ScAuAg2 (P4mm)

The starting structure is a calculated one from the Alexandria database (agm003166434).

How was it computed?
We optimised the atoms and lattice with plane-wave r2SCAN in our DFT code, keeping the symmetry. For comparison we relaxed it with the hybrid HSE06 (our DFT code).

Computing times, on virtual CPUs of a shared Intel Xeon server
Method | k-points | One run
r2SCAN (our DFT code) | 10×10×6 | 1.7 min on 1 CPU
TM (VASP) | 10×10×6 | not given
r2SCAN+SOC (our DFT code) | 10×10×6 | 3.1 min on 1 CPU
HSE06 (our DFT code) | 8×8×5 | 2.6 min on 2 CPUs
One run is the wall time to compute the 4-atom cell from scratch, at fixed geometry with those k-points, plus any analysis of its bands, orbitals and charges, which differs between methods.

The plasma energy is the unscreened one, from the bands' slopes on the Fermi surface, which was sampled on a fine grid of its own, and not on the k-mesh. It is not the plasmon's energy, which is shifted by transitions between bands. Among metals that have been measured, Drude fits to optical data mostly come within 10% of such values for simple and noble metals. They are up to about 40% lower for transition metals and their compounds, and lower still for strongly correlated ones. The mean over directions is a root mean square. Spin-orbit coupling can matter with Au: in tests on metals with 5d elements, it lowered the plasma energy by 5% typically and 17% at most. The resistivity is only the part that phonons cause in a perfect, ordered crystal, by the Boltzmann equation with harmonic phonons and no thermal expansion. In tests, half of 74 compounds measured 1.1 to 2 times r2SCAN's value, or 1.2 to 2.1 times PBEsol's, in part from their defects. A quarter measured more, carbides often several times as much, and a few about a third less than was computed. Spin-orbit coupling is left out, and can matter with Au: in tests with Ta, W, Re, Ir and Pt, leaving it out put the resistivity 4 to 36% low. The mean over directions is the inverse of the mean conductivity, and is near a polycrystal's value. HSE06 tends to make a metal's bands too wide and its moments too large, so a GGA is often nearer to measurement.

Where are the atoms?
The crystal is tetragonal (P4mm). Its primitive cell in extended XYZ format, in Å:
4
Lattice="3.4501 0 0 0 3.4501 0 0 0 6.1798" pbc="T T T"
Sc 0 0 6.179
Ag 0 0 3.043
Ag 1.725 1.725 4.48
Au 1.725 1.725 1.445

What does the calculation predict?
Formation energy (eV/atom): r2SCAN gives −0.386, HSE06 gives −0.371
Volume per atom (Å³): r2SCAN gives 18.39, HSE06 gives 18.66
Resistivity from phonons at 300 K (mean over directions), in μΩ cm: r2SCAN gives 13.9
Drude plasma energy (mean over directions), in eV: r2SCAN gives 5.09

It has no band gap in r2SCAN. It has none in HSE06 either. Local-orbital vdW-DF2 in the program SIESTA disagrees on the volume per atom, giving 20.89 Å³.

What is known of its stability?
At 0 K, r2SCAN finds no imaginary vibration in a supercell of 128 atoms.